Relaxed structures: TiNbMo6

One point defect at a time was put into TiNbMo6: Ti-on-Nb antisite; Ti-on-Mo antisite (site 1 of 4); Mo vacancy (site 4 of 4). The perfect cell has 32 atoms. Its lattice was held, and the atoms relaxed.

A neutral Ti-on-Nb antisite in TiNbMo6 (Amm2), 32-atom cell, relaxed in r2SCAN:
{"group": "Cmm2", "cell": {"a": 8.964, "b": 12.661, "c": 8.934}, "sites": [["Mo", "2a", 0, 0, 0.2479], ["Mo", "2b", 0, 0.5, 0.2476], ["Mo", "4c", 0.25, 0.25, 0.9992], ["Mo", "4d", 0.2486, 0.5, 0.5013], ["Mo", "4e", 0, 0.1237, 0.5005], ["Mo", "4e", 0, 0.126, 0.0002], ["Mo", "4e", 0, 0.2514, 0.7476], ["Mo", "4e", 0, 0.3738, 0.9999], ["Mo", "4e", 0, 0.3764, 0.501], ["Mo", "8f", 0.25, 0.1264, 0.7494], ["Mo", "8f", 0.25, 0.1234, 0.2495], ["Nb", "2a", 0, 0, 0.7523], ["Nb", "4e", 0, 0.2501, 0.252], ["Ti", "2b", 0, 0.5, 0.7523], ["Ti", "4c", 0.25, 0.25, 0.5003], ["Ti", "4d", 0.2486, 0.5, 0.9984]]}

A neutral Ti-on-Nb antisite in TiNbMo6 (Amm2), 32-atom cell, relaxed in PBEsol:
{"group": "Cmm2", "cell": {"a": 8.891, "b": 12.573, "c": 8.878}, "sites": [["Mo", "2a", 0, 0, 0.2483], ["Mo", "2b", 0, 0.5, 0.248], ["Mo", "4c", 0.25, 0.25, 0.9991], ["Mo", "4d", 0.2487, 0.5, 0.5011], ["Mo", "4e", 0, 0.124, 0.5005], ["Mo", "4e", 0, 0.1258, 0.0002], ["Mo", "4e", 0, 0.2513, 0.748], ["Mo", "4e", 0, 0.3742, 0.9998], ["Mo", "4e", 0, 0.3761, 0.5011], ["Mo", "8f", 0.2499, 0.3738, 0.7494], ["Mo", "8f", 0.25, 0.1235, 0.2495], ["Nb", "2a", 0, 0, 0.7519], ["Nb", "4e", 0, 0.2501, 0.2516], ["Ti", "2b", 0, 0.5, 0.7518], ["Ti", "4c", 0.25, 0.25, 0.5005], ["Ti", "4d", 0.2487, 0.5, 0.9988]]}

A neutral Ti-on-Mo antisite (site 1 of 4) in TiNbMo6 (Amm2), 32-atom cell, relaxed in r2SCAN:
{"group": "Cmm2", "cell": {"a": 8.964, "b": 12.661, "c": 8.934}, "sites": [["Mo", "2b", 0, 0.5, 0.4997], ["Mo", "4c", 0.25, 0.25, 0.748], ["Mo", "4d", 0.2488, 0, 0.2488], ["Mo", "4e", 0, 0.124, 0.2475], ["Mo", "4e", 0, 0.1279, 0.752], ["Mo", "4e", 0, 0.2499, 0.9996], ["Mo", "4e", 0, 0.374, 0.7499], ["Mo", "4e", 0, 0.3769, 0.249], ["Mo", "8f", 0.248, 0.3757, 0.5002], ["Mo", "8f", 0.2492, 0.3738, 0.0003], ["Nb", "4c", 0.25, 0.25, 0.2517], ["Nb", "4d", 0.2487, 0, 0.7511], ["Ti", "2a", 0, 0, 0], ["Ti", "2a", 0, 0, 0.5], ["Ti", "2b", 0, 0.5, 0], ["Ti", "4e", 0, 0.2492, 0.5]]}

A neutral Ti-on-Mo antisite (site 1 of 4) in TiNbMo6 (Amm2), 32-atom cell, relaxed in PBEsol:
{"group": "Cmm2", "cell": {"a": 8.891, "b": 12.573, "c": 8.878}, "sites": [["Mo", "2b", 0, 0.5, 0.4995], ["Mo", "4c", 0.25, 0.25, 0.7483], ["Mo", "4d", 0.249, 0, 0.2491], ["Mo", "4e", 0, 0.124, 0.2479], ["Mo", "4e", 0, 0.1275, 0.7515], ["Mo", "4e", 0, 0.2498, 0.9994], ["Mo", "4e", 0, 0.374, 0.7498], ["Mo", "4e", 0, 0.3767, 0.2491], ["Mo", "8f", 0.2484, 0.3755, 0.5002], ["Mo", "8f", 0.2493, 0.3741, 0.0003], ["Nb", "4c", 0.25, 0.25, 0.2515], ["Nb", "4d", 0.2489, 0, 0.7508], ["Ti", "2a", 0, 0, 0.0002], ["Ti", "2a", 0, 0, 0.4997], ["Ti", "2b", 0, 0.5, 0.0002], ["Ti", "4e", 0, 0.2494, 0.5002]]}

A neutral Mo vacancy (site 4 of 4) in TiNbMo6 (Amm2), 32-atom cell, relaxed in r2SCAN:
31
Lattice="-4.4821 -6.3307 0 4.4821 -6.3307 0 0 0 8.9342" pbc="T T T"
Mo -0.006 -9.496 0.002
Mo -2.241 -7.932 0.003
Mo 2.241 -7.932 0.004
Mo -2.241 -4.732 0.008
Mo 0.006 -3.165 0.002
Mo -0.016 -11.08 2.248
Mo -0.001 -7.874 2.231
Mo -2.241 -6.34 2.23
Mo 2.241 -6.32 2.2
Mo 0.016 -4.749 2.248
Mo 0.001 -1.543 2.231
Nb -2.241 -9.454 2.297
Nb -2.241 -3.169 2.265
Mo 0.003 -12.648 4.462
Ti -0.047 -9.467 4.476
Mo 2.241 -7.914 4.474
Mo -0.003 -6.317 4.462
Mo -2.241 -4.805 4.455
Mo 2.241 -4.798 4.481
Ti 0.047 -3.136 4.476
Mo 0.008 -11.064 6.679
Mo -0.002 -7.935 6.694
Nb -2.241 -6.386 6.66
Nb 2.241 -6.337 6.726
Mo -0.008 -4.734 6.679
Mo -2.241 -3.187 6.671
Mo 2.241 -3.173 6.672
Mo 0.002 -1.604 6.694
Ti -4.46 -6.33 8.927
Ti -0.022 -6.33 8.927
Mo 2.241 -4.727 8.933

A neutral Mo vacancy (site 4 of 4) in TiNbMo6 (Amm2), 32-atom cell, relaxed in PBEsol:
31
Lattice="-4.4454 -6.2863 0 4.4454 -6.2863 0 0 0 8.8782" pbc="T T T"
Mo -0.005 -9.429 0
Mo -2.223 -7.872 0.003
Mo 2.223 -7.872 0.004
Mo -2.223 -4.703 0.007
Mo 2.223 -4.695 -0.001
Mo 0.005 -3.142 0
Mo -0.014 -11.003 2.234
Mo -0.002 -7.823 2.217
Mo -2.223 -6.295 2.223
Mo 2.223 -6.277 2.19
Mo 0.014 -4.716 2.234
Nb -2.223 -3.147 2.247
Mo 0.002 -1.537 2.217
Nb -2.223 -9.39 2.276
Mo 0.004 -12.561 4.432
Ti -0.048 -9.4 4.449
Mo 2.223 -7.861 4.444
Mo -0.004 -6.275 4.432
Mo -2.223 -4.763 4.429
Ti 0.048 -3.114 4.449
Mo 2.223 -4.76 4.451
Mo 0.008 -10.988 6.637
Nb -2.223 -6.341 6.614
Mo -0.008 -4.702 6.637
Mo -2.223 -3.163 6.633
Mo 2.223 -3.15 6.635
Mo -0.003 -7.878 6.652
Nb 2.223 -6.293 6.68
Mo 0.003 -1.591 6.652
Ti -4.424 -6.285 8.873
Ti -0.021 -6.285 8.873
